Computed properties of Ti3TaMn4 (C2/m)

Ti3TaMn4 was built from Ti3TaMn4 (Pmmm) by rearranging the Ti and Ta atoms into a pattern of space group C2/m.

r2SCAN: meta-GGA DFT (our DFT code), gave the structure
HSE06: hybrid DFT (our DFT code), at the r2SCAN geometry
PBEsol: plane-wave DFT (our DFT code), relaxed for itself

Computing times, on virtual CPUs of a shared AMD EPYC server
Method | k-points | One run
r2SCAN (our DFT code) | 6×6×6 | 82 s on 2 CPUs
r2SCAN (VASP) | 6×6×6 | not given
PBEsol (our DFT code) | 6×6×6 | 1.7 min on 1 CPU
r2SCAN+rVV10 (our DFT code) | 6×6×6 | 59 s on 2 CPUs
HSE06 (our DFT code) | 6×6×6 | 2 min on 12 CPUs
HISS (our DFT code) | 6×6×6 | 1.8 min on 12 CPUs
One run is the wall time to compute the 16-atom cell from scratch, at fixed geometry with those k-points, plus any analysis of its bands, orbitals and charges, which differs between methods.

The properties listed below are for a state with no moment on Mn. The formation energy's elemental references include antiferromagnetic fcc Mn. HSE06 tends to make a metal's bands too wide and its moments too large, so a GGA is often nearer to measurement. The density of states is a broadened average over interpolated bands, and can be 20% or more from the value at the Fermi level itself. The k-mesh alone can make changes of about 3% in the density of states, so its trend here is hardly resolved.

The crystal is monoclinic (C2/m). Its primitive cell in extended XYZ format, in Å:
16
Lattice="-2.9848 4.2306 -0.0084 -2.9848 -4.2306 0.0084 2.9848 0.0179 8.4189" pbc="T T T"
Ti -2.985 4.22 0.005
Ti -2.985 0.011 0.025
Ti -2.985 -2.122 2.084
Ti -2.985 2.13 2.087
Ti 0 2.118 6.33
Ti 0 0.02 4.19
Ta 0 -2.09 6.338
Ta -2.985 -0.003 4.189
Mn -1.49 -2.115 0.012
Mn -1.494 2.116 0.003
Mn -1.492 -2.108 4.209
Mn -1.493 2.123 4.201
Mn -4.479 0.004 2.097
Mn -1.49 0.004 2.097
Mn 1.493 0.015 6.318
Mn -1.493 0.015 6.318

Property | Method and value
Formation energy (eV/atom) | r2SCAN gives −0.090, PBEsol gives −0.295
Volume per atom (Å³) | r2SCAN gives 13.29, PBEsol gives 13.01
Bulk modulus (GPa) | PBEsol gives 214
Density of states within 0.4 eV of E_F (states/eV per atom) | r2SCAN gives 1.09, HSE06 gives 0.92, PBEsol gives 1.05

It has no band gap in r2SCAN, and the states at the Fermi level are mainly Mn d. It has none in HSE06 or HISS either.

At 0 K, PBEsol finds no imaginary vibration at the zone centre.